Computed properties of Al5Sb3Te3 (Pmm2)

The starting structure is a calculated one from the Alexandria database (agm005687032).

HSE06: hybrid DFT (VASP), gave the structure
r2SCAN: meta-GGA DFT (VASP), relaxed for itself
PET-OMat-S+D3(BJ): machine-learned potential, relaxed for itself
mBJ: DFT with a model potential (VASP), at the HSE06 geometry

Computing times, on virtual CPUs of a shared Intel Xeon server
Method | k-points | One run
HSE06 (VASP) | 5×2×3 | not given
r2SCAN (VASP) | 6×2×4 | not given
mBJ (VASP) | 6×2×4 | not given
TASK (GPAW) | 6×2×4 | 5.2 min on 2 CPUs
DD-RSH-CAM (VASP) | 4×1×3 | not given
PET-OMat-S+D3(BJ) | n/a | under 1 s on 1 CPU
One run is the wall time to compute the 11-atom cell from scratch, at fixed geometry with those k-points, plus any analysis of its bands, orbitals and charges, which differs between methods. One run of DD-RSH-CAM (VASP) leaves out the run for its permittivity. Semilocal runs correct the energies, forces and stresses of HSE06 (VASP) for a coarse k-mesh, and a single run's time leaves them out.

Spin-orbit coupling is left out of the properties listed below, though the crystal holds Sb and Te. The HSE06 k-mesh is coarse, which can put its gap about 0.05 eV off. A review of the runs doubts the band gap from TASK (GPAW), as a threshold in the analysis may have set a very small gap to zero, or decided whether a gap counts as direct.

The crystal is orthorhombic (Pmm2). Its primitive cell in POSCAR format:
Al5Sb3Te3
1.0
4.2906 0 0
0 12.8735 0
0 0 6.1616
Al Sb Te
5 3 3
Direct
0 0 0.0006
0 0.3409 0.0129
0 0.6591 0.0129
0.5 0.1691 0.504
0.5 0.8309 0.504
0.5 0 0.2554
0 0.1721 0.7587
0 0.8279 0.7587
0 0.5 0.765
0.5 0.3435 0.277
0.5 0.6565 0.277

Property | Method and value
Band gap (eV) | HSE06 gives 1.48, r2SCAN gives 1.15, mBJ gives 1.23
Formation energy (eV/atom) | HSE06 gives −0.405, r2SCAN gives −0.382, PET-OMat-S+D3(BJ) gives −0.189
Volume per atom (Å³) | HSE06 gives 30.94, r2SCAN gives 31.14, PET-OMat-S+D3(BJ) gives 30.23
Bulk modulus (GPa) | PET-OMat-S+D3(BJ) gives 39
Harmonic-mean electron mass (m_e) | r2SCAN gives 0.214, mBJ gives 0.240
Harmonic-mean hole mass (m_e) | r2SCAN gives 0.73, mBJ gives 0.82

In HSE06 the gap is indirect. Local-orbital WC in the program PySCF disagrees on the band gap, giving 0.59 eV. TASK in the program GPAW disagrees on the band gap, giving 1.98 eV.

At 0 K, PET-OMat-S+D3(BJ) finds no imaginary vibration in a supercell of 44 atoms.